Relaxed structures: In3GaSe4

In In3GaSe4, every Se atom was replaced by P or S. Each began in the structure of In3GaSe4, and the atoms and the lattice relaxed within its symmetry.

In3GaS4 (Cmmm), unstable to distortion according to a learned potential, relaxed in PBEsol:
{"group": "Cmmm", "cell": {"a": 7.815, "b": 11.058, "c": 3.906}, "sites": [["Ga", "2c", 0, 0.5, 0.5], ["In", "2d", 0, 0, 0.5], ["In", "4e", 0.25, 0.25, 0], ["S", "4g", 0.2391, 0, 0], ["S", "4j", 0, 0.2449, 0.5]]}

In3GaS4 (Cmmm), unstable to distortion according to a learned potential, relaxed in r2SCAN:
{"group": "Cmmm", "cell": {"a": 7.952, "b": 11.158, "c": 3.942}, "sites": [["Ga", "2c", 0, 0.5, 0.5], ["In", "2d", 0, 0, 0.5], ["In", "4e", 0.25, 0.25, 0], ["S", "4g", 0.2325, 0, 0], ["S", "4j", 0, 0.2413, 0.5]]}

In3GaS4 (Cmmm), held on the lattice of In3GaSe4, relaxed in PBEsol:
{"group": "Cmmm", "cell": {"a": 8.124, "b": 11.479, "c": 4.048}, "sites": [["Ga", "2c", 0, 0.5, 0.5], ["In", "2d", 0, 0, 0.5], ["In", "4e", 0.25, 0.25, 0], ["S", "4g", 0.2274, 0, 0], ["S", "4j", 0, 0.2376, 0.5]]}

In3GaS4 (Cmmm), held on the lattice of In3GaSe4, relaxed in r2SCAN:
{"group": "Cmmm", "cell": {"a": 8.213, "b": 11.644, "c": 4.094}, "sites": [["Ga", "2c", 0, 0.5, 0.5], ["In", "2d", 0, 0, 0.5], ["In", "4e", 0.25, 0.25, 0], ["S", "4g", 0.2233, 0, 0], ["S", "4j", 0, 0.2346, 0.5]]}
